Relaxed structures: Ba2ZrSnO6

In Ba2ZrSnO6, every Zr atom was replaced by Hf or Pb. Each began in the structure of Ba2ZrSnO6, and the atoms and the lattice relaxed within its symmetry.

Ba2ZrSnO6 (P4/mmm), relaxed in PW91 (SIESTA):
{"group": "P4/mmm", "cell": {"a": 4.225, "c": 8.387}, "sites": [["Ba", "2h", 0.5, 0.5, 0.2531], ["O", "2e", 0, 0.5, 0.5], ["O", "2f", 0, 0.5, 0], ["O", "2g", 0, 0, 0.2506], ["Sn", "1b", 0, 0, 0.5], ["Zr", "1a", 0, 0, 0]]}

Ba2PbSnO6 (P4/mmm), unstable to distortion according to a learned potential, relaxed in AM05 (VASP):
{"group": "P4/mmm", "cell": {"a": 4.209, "c": 8.431}, "sites": [["Ba", "2h", 0.5, 0.5, 0.256], ["O", "2e", 0, 0.5, 0.5], ["O", "2f", 0, 0.5, 0], ["O", "2g", 0, 0, 0.2584], ["Pb", "1a", 0, 0, 0], ["Sn", "1b", 0, 0, 0.5]]}

Ba2PbSnO6 (P4/mmm), unstable to distortion according to a learned potential, relaxed in PW91 (SIESTA):
{"group": "P4/mmm", "cell": {"a": 4.296, "c": 8.602}, "sites": [["Ba", "2h", 0.5, 0.5, 0.256], ["O", "2e", 0, 0.5, 0.5], ["O", "2f", 0, 0.5, 0], ["O", "2g", 0, 0, 0.2595], ["Pb", "1a", 0, 0, 0], ["Sn", "1b", 0, 0, 0.5]]}
